Orthorhombic AgSi4 from first principles

This crystal was derived from AuSi4 (Aea2; itself made from AuSn4 by substitution) by replacing Au by Ag.

Method
Structure relaxed by PBEsol in a DFT program. Relaxed separately: the machine-learned potential PET-MAD-S 1.6.

Computing times, on virtual CPUs of a shared Intel Xeon (Granite Rapids) server
Method | k-points | One run
PBEsol | 6×6×6 | 68 s on 1 CPU
PET-MAD-S 1.6 | n/a | under 1 s on 1 CPU
One run is the wall time to compute the 10-atom cell from scratch, at fixed geometry with those k-points, plus any analysis of its bands, orbitals and charges, which differs between methods.

The cell's proportions changed by 29% as it relaxed. The density of states is a broadened average over interpolated bands, and can be 20% or more from the value at the Fermi level itself.

Properties
Property | Method and value
Formation energy (eV/atom) | PBEsol gives 0.287, PET-MAD-S 1.6 gives 0.381
Volume per atom (Å³) | PBEsol gives 17.34, PET-MAD-S 1.6 gives 17.86
Bulk modulus (GPa) | PET-MAD-S 1.6 gives 92
Density of states within 0.4 eV of E_F (states/eV per atom) | PBEsol gives 0.31

It has no band gap in PBEsol.

Stability
At 0 K, PBEsol finds it unstable, with imaginary vibration at the zone centre (down to 52i cm⁻¹). In PBEsol it is unstable against its elements.

Structure
data_AgSi4
_symmetry_space_group_name_H-M 'Fmmm'
_symmetry_Int_Tables_number 69
_cell_length_a 4.957
_cell_length_b 6.055
_cell_length_c 11.556
_cell_angle_alpha 90
_cell_angle_beta 90
_cell_angle_gamma 90
loop_
_atom_site_label
_atom_site_fract_x
_atom_site_fract_y
_atom_site_fract_z
Si1 0 0.3045 0.1502
Ag1 0 0 0